Crystal record: InGaS3 (Cm)

This crystal was built from InGaSe3 (Cm; itself made from Ga2O3 by substitution) by replacing Se by S.

Method
The geometry is from LDA (VASP, 450 eV cutoff) under symmetry constraints. Single-point runs followed with the hybrid HSE06@PBE (GPAW). Values from the machine-learned potential PET-MAD-S 1.6 follow a separate relaxation.

Computing times, on virtual CPUs of a shared server
Method | k-points | One run
LDA (VASP) | 7×4×7 | not given
LAK (VASP) | 7×4×7 | not given
HSE06@PBE (GPAW) | 4×2×4 | 9.7 min on 2 CPUs
PET-MAD-S 1.6 | n/a | under 1 s on 1 CPU
One run is the wall time to compute the 10-atom cell from scratch, at fixed geometry with those k-points, plus any analysis of its bands, orbitals and charges, which differs between methods.

The HSE06@PBE k-mesh misses a band edge, which was reached by a step of 0.13 eV along the LDA bands. The formation energy's elemental references include the S8 molecule.

Structure
Monoclinic, Cm (No. 8), with a = 15.542 Å, b = 3.718 Å, c = 7.220 Å, β = 102.1°
Ga 2a (0.6623, 0, 0.330), 2a (0.9139, 0, 0.207)
S 2a (0.5004, 0, 0.202), 2a (0.4986, 0, 0.684), 2a (0.1697, 0, 0.559), 2a (0.8297, 0, 0.433), 2a (0.8148, 0, 0.923), 2a (0.1846, 0, 0.133)
In 2a (0.3389, 0, 0.702), 2a (0.0872, 0, 0.828)

Properties
Property | LDA | HSE06@PBE | PET-MAD-S 1.6
Band gap (eV) | 0.92 | 1.91 | n/a
Formation energy (eV/atom) | −0.653 | n/a | −0.733
Volume per atom (Å³) | 20.40 | n/a | 21.82
Bulk modulus (GPa) | n/a | n/a | 46

In LDA the gap is indirect; the valence edge is mainly S p; the conduction edge is mainly Ga s, S s and S p.

Experiment
A sample of this composition has been made, with a cell that fits P65 (Toksumakov et al., 2022).

Stability
At 0 K, PET-MAD-S 1.6 finds no imaginary vibration in a supercell of 20 atoms.